Relaxed structures: La3YO6

One point defect at a time was put into La3YO6: La vacancy (site 1 of 3); La vacancy (site 3 of 3). The perfect cell has 30 atoms. Its lattice was held, and the atoms relaxed.

La3YO6 (Pm), relaxed in PBE (Quantum ESPRESSO):
{"group": "Pm", "cell": {"a": 6.12, "b": 3.905, "c": 6.696, "beta": 90.53}, "sites": [["La", "1a", 0.2355, 0, 0.8268], ["La", "1a", 0.751, 0, 0.1662], ["La", "1b", 0.2442, 0.5, 0.3394], ["O", "1a", 0.0148, 0, 0.5035], ["O", "1a", 0.3563, 0, 0.1659], ["O", "1a", 0.6537, 0, 0.8198], ["O", "1b", 0.366, 0.5, 0.6708], ["O", "1b", 0.656, 0.5, 0.348], ["O", "1b", 0.9872, 0.5, 0.9847], ["Y", "1b", 0.7353, 0.5, 0.675]]}

A neutral La vacancy (site 1 of 3) in La3YO6 (Pm), 30-atom cell, spin-polarized, relaxed in PBE (Quantum ESPRESSO):
29
Lattice="6.1198 -3.9046 0.028 0.031 3.9046 6.6954 -6.0888 -3.9046 6.6674" pbc="T T T"
O 2.361 -1.64 2.197
La 4.874 -2.172 2.29
O 0.115 -3.389 3.307
O -0.2 -0.267 3.454
O 3.89 -2.088 4.439
Y 1.575 -1.933 4.366
O -2.269 -2.124 4.531
Y 1.652 -6.088 4.621
La -1.358 -4.227 5.229
O 1.874 -3.973 5.478
O 2.146 -0.002 5.466
La -1.506 -0.124 5.594
La 4.636 -0.107 5.554
O -3.744 -4.016 5.835
O -0.05 -6.08 6.153
O 0.438 -1.577 6.403
O -0.038 1.696 6.527
O -1.378 -3.938 7.679
O -2.557 0.071 7.706
La 1.173 -3.544 7.804
O 3.928 -0.032 7.821
La 1.511 0.179 7.907
La -3.588 -3.446 8.083
La -1.58 1.894 8.943
O -4.895 -1.76 9.116
O 1.996 -1.826 9.129
O 0.344 -4.027 10.506
O -2.42 -2.168 10.979
Y -4.563 -1.857 11.434

A neutral La vacancy (site 3 of 3) in La3YO6 (Pm), 30-atom cell, spin-polarized, relaxed in PBE (Quantum ESPRESSO):
29
Lattice="6.1198 -3.9046 0.028 0.031 3.9046 6.6954 -6.0888 -3.9046 6.6674" pbc="T T T"
O 4.123 -3.711 1.384
O 1.919 -1.872 2.392
La 4.439 -1.728 2.636
O -0.179 0.226 3.297
O 0.135 -4.008 3.47
Y 1.638 -5.905 4.427
O -2.066 -2.013 4.441
Y 1.449 -2.188 4.581
O 3.621 -2.085 4.754
O 1.393 0.052 5.295
O 2.233 -4.048 5.512
La -1.475 -4.069 5.573
La -1.322 -0.065 5.607
O 0.426 -5.557 6.427
O 0.153 -2.15 6.612
O 0.337 1.697 6.556
La -4.696 -3.8 7.681
O -2.254 -3.944 7.813
La 1.607 -3.871 7.85
O -2.018 -0.017 7.847
La 1.798 0.055 7.811
O -3.952 -1.995 8.896
La -1.393 1.963 8.941
La -1.459 -2.018 9.019
O 2.341 -1.879 8.965
O 0.205 -3.906 9.855
Y -4.507 -1.787 11.046
O -2.325 -1.94 11.108
O -3.962 0.041 12.16
